Computed properties of YMgBiSb (P4/nmm)

YMgBiSb was built from LaAgBiSb (P4/nmm; itself made from LaAuSb2 by substitution) by replacing Ag by Mg, then replacing La by Y.

We optimised the atoms and lattice with plane-wave PBE, keeping the symmetry. For comparison we relaxed it with the machine-learned potential PET-OMat-S.

Computing times, on virtual CPUs of a shared Intel Xeon (Granite Rapids) server
Method | k-points | One run
PBE | 9×9×4 | 2.1 min on 1 CPU
PET-OMat-S | n/a | under 1 s on 1 CPU
One run is the wall time to compute the 8-atom cell from scratch, at fixed geometry with those k-points, plus any analysis of its bands, orbitals and charges, which differs between methods.

The density of states is a broadened average over interpolated bands, and can be 20% or more from the value at the Fermi level itself.

The crystal is tetragonal (P4/nmm). Its primitive cell in fractional coordinates:
a, b, c = 4.479, 4.479, 10.834 Å; α, β, γ = 90°, 90°, 90°
Mg 0 0 0
Mg 0.5 0.5 0
Sb 0 0.5 0.8191
Sb 0.5 0 0.1809
Y 0 0.5 0.2751
Y 0.5 0 0.7249
Bi 0 0 0.5
Bi 0.5 0.5 0.5

Formation energy (eV/atom): PBE gives −0.565, PET-OMat-S gives −0.543
Volume per atom (Å³): PBE gives 27.16, PET-OMat-S gives 27.07
Bulk modulus (GPa): PET-OMat-S gives 45
Density of states at E_F (states/eV per atom): PBE gives 0.54

It has no band gap in PBE.

At 0 K, PET-OMat-S finds no imaginary vibration in a supercell of 32 atoms.